Relaxed structures: NbMoN

In NbMoN, every Nb atom was replaced by Ti or V. Each began in the structure of NbMoN, and the atoms and the lattice relaxed within its symmetry.

NbMoN (P4/nmm), relaxed in rVV10 (VASP):
{"group": "P4/nmm", "origin": 2, "cell": {"a": 3.14, "c": 7.903}, "sites": [["Mo", "2c", 0.25, 0.25, 0.4041], ["N", "2c", 0.25, 0.25, 0.1286], ["Nb", "2c", 0.25, 0.25, 0.8345]]}

NbMoN (P4/nmm), relaxed in MS-B86bl (VASP):
{"group": "P4/nmm", "origin": 2, "cell": {"a": 3.087, "c": 7.799}, "sites": [["Mo", "2c", 0.25, 0.25, 0.4036], ["N", "2c", 0.25, 0.25, 0.1277], ["Nb", "2c", 0.25, 0.25, 0.8358]]}

NbMoN (P4/nmm), relaxed in HISS (our DFT code):
{"group": "P4/nmm", "origin": 2, "cell": {"a": 3.061, "c": 7.743}, "sites": [["Mo", "2c", 0.25, 0.25, 0.4035], ["N", "2c", 0.25, 0.25, 0.1267], ["Nb", "2c", 0.25, 0.25, 0.8348]]}

NbMoN (P4/nmm), relaxed in optB88-vdW (SIESTA):
{"group": "P4/nmm", "origin": 2, "cell": {"a": 3.108, "c": 7.844}, "sites": [["Mo", "2c", 0.25, 0.25, 0.404], ["N", "2c", 0.25, 0.25, 0.128], ["Nb", "2c", 0.25, 0.25, 0.8367]]}

TiMoN (P4/nmm), relaxed in rVV10 (VASP):
{"group": "P4/nmm", "origin": 2, "cell": {"a": 3.084, "c": 7.689}, "sites": [["Mo", "2c", 0.25, 0.25, 0.4054], ["N", "2c", 0.25, 0.25, 0.1299], ["Ti", "2c", 0.25, 0.25, 0.8595]]}

TiMoN (P4/nmm), relaxed in r2SCAN+SOC (our DFT code):
{"group": "P4/nmm", "origin": 2, "cell": {"a": 3.053, "c": 7.59}, "sites": [["Mo", "2c", 0.25, 0.25, 0.407], ["N", "2c", 0.25, 0.25, 0.1296], ["Ti", "2c", 0.25, 0.25, 0.8585]]}

TiMoN (P4/nmm), relaxed in MS-B86bl (VASP):
{"group": "P4/nmm", "origin": 2, "cell": {"a": 3.056, "c": 7.615}, "sites": [["Mo", "2c", 0.25, 0.25, 0.4072], ["N", "2c", 0.25, 0.25, 0.1296], ["Ti", "2c", 0.25, 0.25, 0.8562]]}

TiMoN (P4/nmm), relaxed in HISS (our DFT code):
{"group": "P4/nmm", "origin": 2, "cell": {"a": 3.024, "c": 7.533}, "sites": [["Mo", "2c", 0.25, 0.25, 0.408], ["N", "2c", 0.25, 0.25, 0.1274], ["Ti", "2c", 0.25, 0.25, 0.856]]}

TiMoN (P4/nmm), relaxed in optB88-vdW (SIESTA):
{"group": "P4/nmm", "origin": 2, "cell": {"a": 3.067, "c": 7.657}, "sites": [["Mo", "2c", 0.25, 0.25, 0.4062], ["N", "2c", 0.25, 0.25, 0.1304], ["Ti", "2c", 0.25, 0.25, 0.8608]]}

VMoN (P4/nmm), relaxed in rVV10 (VASP):
{"group": "P4/nmm", "origin": 2, "cell": {"a": 2.935, "c": 7.967}, "sites": [["Mo", "2c", 0.25, 0.25, 0.3844], ["N", "2c", 0.25, 0.25, 0.1228], ["V", "2c", 0.25, 0.25, 0.8551]]}

VMoN (P4/nmm), relaxed in MS-B86bl (VASP):
{"group": "P4/nmm", "origin": 2, "cell": {"a": 2.913, "c": 7.817}, "sites": [["Mo", "2c", 0.25, 0.25, 0.3872], ["N", "2c", 0.25, 0.25, 0.1221], ["V", "2c", 0.25, 0.25, 0.8502]]}

VMoN (P4/nmm), relaxed in HISS (our DFT code):
{"group": "P4/nmm", "origin": 2, "cell": {"a": 2.901, "c": 7.657}, "sites": [["Mo", "2c", 0.25, 0.25, 0.3866], ["N", "2c", 0.25, 0.25, 0.1227], ["V", "2c", 0.25, 0.25, 0.8423]]}

VMoN (P4/nmm), relaxed in HSE06 (our DFT code):
{"group": "P4/nmm", "origin": 2, "cell": {"a": 2.907, "c": 7.668}, "sites": [["Mo", "2c", 0.25, 0.25, 0.3896], ["N", "2c", 0.25, 0.25, 0.123], ["V", "2c", 0.25, 0.25, 0.8461]]}

VMoN (P4/nmm), held on the lattice of NbMoN, relaxed in r2SCAN (our DFT code):
{"group": "P4/nmm", "origin": 2, "cell": {"a": 3.091, "c": 7.797}, "sites": [["Mo", "2c", 0.25, 0.25, 0.3948], ["N", "2c", 0.25, 0.25, 0.1279], ["V", "2c", 0.25, 0.25, 0.8491]]}

VMoN (P4/nmm), held on the lattice of NbMoN, relaxed in PBEsol (our DFT code):
{"group": "P4/nmm", "origin": 2, "cell": {"a": 3.073, "c": 7.739}, "sites": [["Mo", "2c", 0.25, 0.25, 0.3912], ["N", "2c", 0.25, 0.25, 0.1312], ["V", "2c", 0.25, 0.25, 0.8745]]}

VMoN (P4/nmm), held on the lattice of NbMoN, relaxed in rVV10 (VASP):
{"group": "P4/nmm", "origin": 2, "cell": {"a": 3.14, "c": 7.903}, "sites": [["Mo", "2c", 0.25, 0.25, 0.3943], ["N", "2c", 0.25, 0.25, 0.1283], ["V", "2c", 0.25, 0.25, 0.8522]]}

VMoN (P4/nmm), held on the lattice of NbMoN, relaxed in r2SCAN+SOC (our DFT code):
{"group": "P4/nmm", "origin": 2, "cell": {"a": 3.091, "c": 7.798}, "sites": [["Mo", "2c", 0.25, 0.25, 0.3947], ["N", "2c", 0.25, 0.25, 0.1279], ["V", "2c", 0.25, 0.25, 0.8493]]}

VMoN (P4/nmm), held on the lattice of NbMoN, relaxed in MS-B86bl (VASP):
{"group": "P4/nmm", "origin": 2, "cell": {"a": 3.087, "c": 7.799}, "sites": [["Mo", "2c", 0.25, 0.25, 0.3948], ["N", "2c", 0.25, 0.25, 0.1273], ["V", "2c", 0.25, 0.25, 0.8482]]}

VMoN (P4/nmm), held on the lattice of NbMoN, relaxed in HISS (our DFT code):
{"group": "P4/nmm", "origin": 2, "cell": {"a": 3.061, "c": 7.743}, "sites": [["Mo", "2c", 0.25, 0.25, 0.3892], ["N", "2c", 0.25, 0.25, 0.1294], ["V", "2c", 0.25, 0.25, 0.8368]]}

VMoN (P4/nmm), held on the lattice of NbMoN, relaxed in HSE06 (our DFT code):
{"group": "P4/nmm", "origin": 2, "cell": {"a": 3.07, "c": 7.756}, "sites": [["Mo", "2c", 0.25, 0.25, 0.3923], ["N", "2c", 0.25, 0.25, 0.128], ["V", "2c", 0.25, 0.25, 0.8419]]}
